Tetragonal Cs2AuGaI6 from first principles

This crystal was built from Cs2AuInI6 (P4/mmm; itself made from CsPbI3 by substitution) by replacing In by Ga.

How was it computed?
r2SCAN: meta-GGA DFT (VASP), gave the structure
PBE: plane-wave DFT (VASP), relaxed for itself
MACE-MPA-0: machine-learned potential, relaxed for itself

Computing times, on virtual CPUs of a shared server
Method | k-points | One run
r2SCAN (VASP) | 5×5×3 | 2.8 min on 2 CPUs
PBE (VASP) | 5×5×3 | 2.7 min on 1 CPU
MACE-MPA-0 | n/a | under 1 s on 1 CPU
One run is the wall time to compute the 10-atom cell from scratch, at fixed geometry with those k-points, plus any analysis of its bands, orbitals and charges, which differs between methods.

A machine-learned potential finds that this structure, once disturbed, distorts and gains at least 115 meV per atom. The density of states is a broadened average over interpolated bands, and can be 20% or more from the value at the Fermi level itself. In a related crystal, the density of states at E_F still moved on a denser k-mesh. The formation energy's elemental references include the I2 molecule.

Where are the atoms?
data_Cs2AuGaI6
_symmetry_space_group_name_H-M 'P4/mmm'
_symmetry_Int_Tables_number 123
_cell_length_a 5.816
_cell_length_b 5.816
_cell_length_c 11.693
_cell_angle_alpha 90
_cell_angle_beta 90
_cell_angle_gamma 90
loop_
_atom_site_label
_atom_site_fract_x
_atom_site_fract_y
_atom_site_fract_z
Ga1 0 0 0
I1 0 0.5 0
I2 0 0 0.2349
I3 0 0.5 0.5
Cs1 0.5 0.5 0.2545
Au1 0 0 0.5

What does the calculation predict?
Formation energy (eV/atom): r2SCAN gives −1.042, PBE gives −0.893, MACE-MPA-0 gives −0.923
Volume per atom (Å³): r2SCAN gives 39.55, PBE gives 40.65, MACE-MPA-0 gives 41.56
Bulk modulus (GPa): MACE-MPA-0 gives 17
Density of states at E_F (states/eV per atom): r2SCAN gives 0.12, PBE gives 0.13

It has no band gap in r2SCAN, and the states at the Fermi level are mainly I p and Ga s.

What is known of its stability?
At 0 K, MACE-MPA-0 finds it unstable, with imaginary vibration at the zone centre (down to 69i cm⁻¹).